Hg2Zn3S4Se (Imm2)

The starting structure is that of Zn5S4Se (I-4m2), with 2/5 of the Zn replaced by Hg in one ordered arrangement.

The geometry is from PBEsol (VASP, 450 eV cutoff) under symmetry constraints. Single-point runs followed with the hybrid HSE06 (VASP) and r2SCAN+D4 (VASP). Values from the machine-learned potential PET-MAD-S 1.6 follow a separate relaxation.

Computing times, on virtual CPUs of a shared server
Method | k-points | One run
PBEsol (VASP) | 6×6×6 | 5.4 min on 1 CPU
r2SCAN+D4 (VASP) | 6×6×6 | 8.6 min on 4 CPUs
HSE06 (VASP) | 4×4×4 | 18 min on 16 CPUs
PET-MAD-S 1.6 | n/a | under 1 s on 1 CPU
One run is the wall time to compute the 10-atom cell from scratch, at fixed geometry with those k-points, plus any analysis of its bands, orbitals and charges, which differs between methods.

Spin-orbit coupling is left out of the properties listed below, though the crystal holds Hg. The formation energy's elemental references include the S8 molecule.

The crystal is orthorhombic (Imm2). Its primitive cell in POSCAR format:
Hg2Zn3S4Se
1.0
0 -3.9402 0
-3.9607 0 0
1.9804 -1.9701 -14.2108
S Zn Se Hg
4 3 1 2
Direct
0.1467 0.3533 0.7066
0.5579 0.9421 0.8843
0.9461 0.5539 0.1078
0.3579 0.1421 0.2842
0.6917 0.3083 0.6166
0.102 0.898 0.7959
0.9022 0.0978 0.1956
0.7411 0.7589 0.5178
0.3022 0.6978 0.3955
0.5022 0.4978 0.9956

Property | Method and value
Band gap (eV) | PBEsol gives 0.45, HSE06 gives 1.56, r2SCAN+D4 gives 0.96
Formation energy (eV/atom) | PBEsol gives −0.522, PET-MAD-S 1.6 gives −0.669
Volume per atom (Å³) | PBEsol gives 22.18, PET-MAD-S 1.6 gives 22.64
Bulk modulus (GPa) | PBEsol gives 68, PET-MAD-S 1.6 gives 64
Harmonic-mean electron mass (m_e) | PBEsol gives 0.071
Harmonic-mean hole mass (m_e) | PBEsol gives 0.17

In PBEsol the gap is direct; the valence edge is mainly Se p and S p; the conduction edge is mainly S s, Hg s and Zn s.

At 0 K, PBEsol finds no imaginary vibration at the zone centre.